Relaxed structures: MgCdZn2Se4

In MgCdZn2Se4, every Cd atom was replaced by Be or Pb. Each began in the structure of MgCdZn2Se4, and the atoms and the lattice relaxed within its symmetry.

MgCdZn2Se4 (I-42m), relaxed in AM05 (Quantum ESPRESSO):
{"group": "I-42m", "cell": {"a": 5.804, "c": 11.802}, "sites": [["Cd", "2b", 0, 0, 0.5], ["Mg", "2a", 0, 0, 0], ["Se", "8i", 0.245, 0.245, 0.8653], ["Zn", "4d", 0, 0.5, 0.25]]}

MgCdZn2Se4 (I-42m), relaxed in BEEF-vdW (VASP):
{"group": "I-42m", "cell": {"a": 5.931, "c": 11.992}, "sites": [["Cd", "2b", 0, 0, 0.5], ["Mg", "2a", 0, 0, 0], ["Se", "8i", 0.2424, 0.2424, 0.8666], ["Zn", "4d", 0, 0.5, 0.25]]}

MgBeZn2Se4 (I-42m), relaxed in BEEF-vdW (VASP):
{"group": "I-42m", "cell": {"a": 5.735, "c": 11.164}, "sites": [["Be", "2b", 0, 0, 0.5], ["Mg", "2a", 0, 0, 0], ["Se", "8i", 0.2266, 0.2266, 0.3802], ["Zn", "4d", 0, 0.5, 0.25]]}

MgPbZn2Se4 (I-42m), relaxed in AM05 (Quantum ESPRESSO):
{"group": "I-42m", "cell": {"a": 5.959, "c": 12.195}, "sites": [["Mg", "2a", 0, 0, 0], ["Pb", "2b", 0, 0, 0.5], ["Se", "8i", 0.2253, 0.2253, 0.8568], ["Zn", "4d", 0, 0.5, 0.25]]}

MgPbZn2Se4 (I-42m), relaxed in BEEF-vdW (VASP):
{"group": "I-42m", "cell": {"a": 6.11, "c": 12.309}, "sites": [["Mg", "2a", 0, 0, 0], ["Pb", "2b", 0, 0, 0.5], ["Se", "8i", 0.2238, 0.2238, 0.8585], ["Zn", "4d", 0, 0.5, 0.25]]}

MgPbZn2Se4 (I-42m), relaxed in r2SCAN (GPAW):
{"group": "I-42m", "cell": {"a": 5.983, "c": 12.166}, "sites": [["Mg", "2a", 0, 0, 0], ["Pb", "2b", 0, 0, 0.5], ["Se", "8i", 0.2241, 0.2241, 0.8569], ["Zn", "4d", 0, 0.5, 0.25]]}

MgPbZn2Se4 (I-42m), relaxed in HSE06 (VASP):
{"group": "I-42m", "cell": {"a": 6.018, "c": 12.179}, "sites": [["Mg", "2a", 0, 0, 0], ["Pb", "2b", 0, 0, 0.5], ["Se", "8i", 0.2242, 0.2242, 0.858], ["Zn", "4d", 0, 0.5, 0.25]]}

MgPbZn2Se4 (I-42m), held on the lattice of MgCdZn2Se4, relaxed in PBEsol (VASP):
{"group": "I-42m", "cell": {"a": 5.791, "c": 11.781}, "sites": [["Mg", "2a", 0, 0, 0], ["Pb", "2b", 0, 0, 0.5], ["Se", "8i", 0.2229, 0.2229, 0.8563], ["Zn", "4d", 0, 0.5, 0.25]]}

MgPbZn2Se4 (I-42m), held on the lattice of MgCdZn2Se4, relaxed in BEEF-vdW (VASP):
{"group": "I-42m", "cell": {"a": 5.931, "c": 11.992}, "sites": [["Mg", "2a", 0, 0, 0], ["Pb", "2b", 0, 0, 0.5], ["Se", "8i", 0.2222, 0.2222, 0.8578], ["Zn", "4d", 0, 0.5, 0.25]]}

MgPbZn2Se4 (I-42m), held on the lattice of MgCdZn2Se4, relaxed in HSE06 (VASP):
{"group": "I-42m", "cell": {"a": 5.846, "c": 11.839}, "sites": [["Mg", "2a", 0, 0, 0], ["Pb", "2b", 0, 0, 0.5], ["Se", "8i", 0.2224, 0.2224, 0.8575], ["Zn", "4d", 0, 0.5, 0.25]]}
